Trigonal TiZr4S3Se7 from first principles

TiZr4S3Se7 was modelled from HfSn4S3Se7 (P3m1; itself made from SnSe2 by substitution) by replacing Sn by Zr, then replacing Hf by Ti.

How was it computed?
r2SCAN+D3(BJ): meta-GGA DFT (our DFT code), gave the structure
HSE06+D3(BJ): hybrid DFT (our DFT code), relaxed for itself

Computing times, on virtual CPUs of a shared Intel Xeon server
Method | k-points | One run
r2SCAN+D3(BJ) (our DFT code) | 9×9×1 | 2.2 min on 1 CPU
r2SCAN+rVV10 (our DFT code) | 9×9×1 | 64 s on 2 CPUs
HSE12s (our DFT code) | 5×5×1 | 2.1 min on 2 CPUs
HSE06+D3(BJ) (our DFT code) | 9×9×1 | 4.8 min on 8 CPUs
One run is the wall time to compute the 15-atom cell from scratch, at fixed geometry with those k-points, plus any analysis of its bands, orbitals and charges, which differs between methods.

The formation energy's elemental references include the S8 molecule. HSE06+D3(BJ) (our DFT code): In tests on layered crystals, this functional made a layer's own lattice about 1% too small, and put the layers about 3% too close.

What does the calculation predict?
Property | r2SCAN+D3(BJ) | HSE06+D3(BJ)
Band gap (eV) | 0.29 | 0.52
Formation energy (eV/atom) | −1.603 | −1.576
Volume per atom (Å³) | 23.98 | 22.37

VdW-DF2 in the program VASP disagrees on the volume per atom, giving 26.74 Å³. LDA in the program VASP disagrees on the band gap, giving 0.00 eV.

What is known of its stability?
At 0 K, r2SCAN+D3(BJ) finds no imaginary vibration at the zone centre.

Where are the atoms?
data_TiZr4S3Se7
_symmetry_space_group_name_H-M 'P3m1'
_symmetry_Int_Tables_number 156
_cell_length_a 3.707
_cell_length_b 3.707
_cell_length_c 30.222
_cell_angle_alpha 90
_cell_angle_beta 90
_cell_angle_gamma 120
loop_
_atom_site_label
_atom_site_fract_x
_atom_site_fract_y
_atom_site_fract_z
S1 0.3333 0.6667 0.4541
S2 0.6667 0.3333 0.748
S3 0.6667 0.3333 0.9474
Se1 0.6667 0.3333 0.1478
Se2 0.3333 0.6667 0.0475
Se3 0.6667 0.3333 0.354
Se4 0.3333 0.6667 0.2537
Se5 0.6667 0.3333 0.553
Se6 0.3333 0.6667 0.649
Se7 0.3333 0.6667 0.848
Zr1 0 0 0.9937
Zr2 0 0 0.2008
Zr3 0 0 0.4078
Zr4 0 0 0.7942
Ti1 0 0 0.601